Computed properties of AuCu4Sb (F-43m)

This crystal was derived from AuCu4In (F-43m) by replacing In by Sb.

How was it computed?
Our DFT code relaxed the cell in r2SCAN, with our DFT code's soft PAW datasets, plane waves to 500 eV, Gaussian smearing of 0.1 eV. A copy was also relaxed with the hybrid HSE06 (our DFT code), PBEsol (our DFT code) and the machine-learned potential PET-OMat-S.

Computing times, on virtual CPUs of a shared AMD EPYC server
Method | k-points | One run
r2SCAN (our DFT code) | 9×9×9 | 33 s on 1 CPU
r2SCAN (VASP) | 9×9×9 | not given
PBEsol (our DFT code) | 9×9×9 | 19 s on 1 CPU
r2SCAN+SOC (our DFT code) | 9×9×9 | 62 s on 1 CPU
TM (VASP) | 9×9×9 | not given
HSEsol (our DFT code) | 7×7×7 | 39 s on 4 CPUs
HSE06 (our DFT code) | 7×7×7 | 47 s on 4 CPUs
PET-OMat-S | n/a | under 1 s on 1 CPU
One run is the wall time to compute the 6-atom cell from scratch, at fixed geometry with those k-points, plus any analysis of its bands, orbitals and charges, which differs between methods.

HSE06 tends to make a metal's bands too wide and its moments too large, so a GGA is often nearer to measurement. The density of states is a broadened average over interpolated bands, and can be 20% or more from the value at the Fermi level itself.

Where are the atoms?
The crystal is cubic (F-43m). Its primitive cell in fractional coordinates:
a, b, c = 4.959, 4.959, 4.959 Å; α, β, γ = 60°, 60°, 60°
Cu 0.3747 0.876 0.3747
Cu 0.3747 0.3747 0.876
Cu 0.3747 0.3747 0.3747
Cu 0.876 0.3747 0.3747
Sb 0.75 0.75 0.75
Au 0 0 0

What does the calculation predict?
Formation energy (eV/atom): r2SCAN gives 0.083, HSE06 gives 0.026, PBEsol gives 0.042, PET-OMat-S gives 0.045
Volume per atom (Å³): r2SCAN gives 14.37, HSE06 gives 14.73, PBEsol gives 14.12, PET-OMat-S gives 14.81
Bulk modulus (GPa): HSE06 gives 113, PBEsol gives 138, PET-OMat-S gives 118
Density of states at E_F (states/eV per atom): r2SCAN gives 0.21, HSE06 gives 0.16, PBEsol gives 0.23
Highest phonon at Γ (cm⁻¹): r2SCAN gives 301, HSE06 gives 287, PBEsol gives 311, PET-OMat-S gives 292

It has no band gap in r2SCAN. It has none in HSEsol or HSE06 either.

What is known of its stability?
At 0 K, r2SCAN finds no imaginary vibration at the zone centre. In r2SCAN it is unstable against its elements.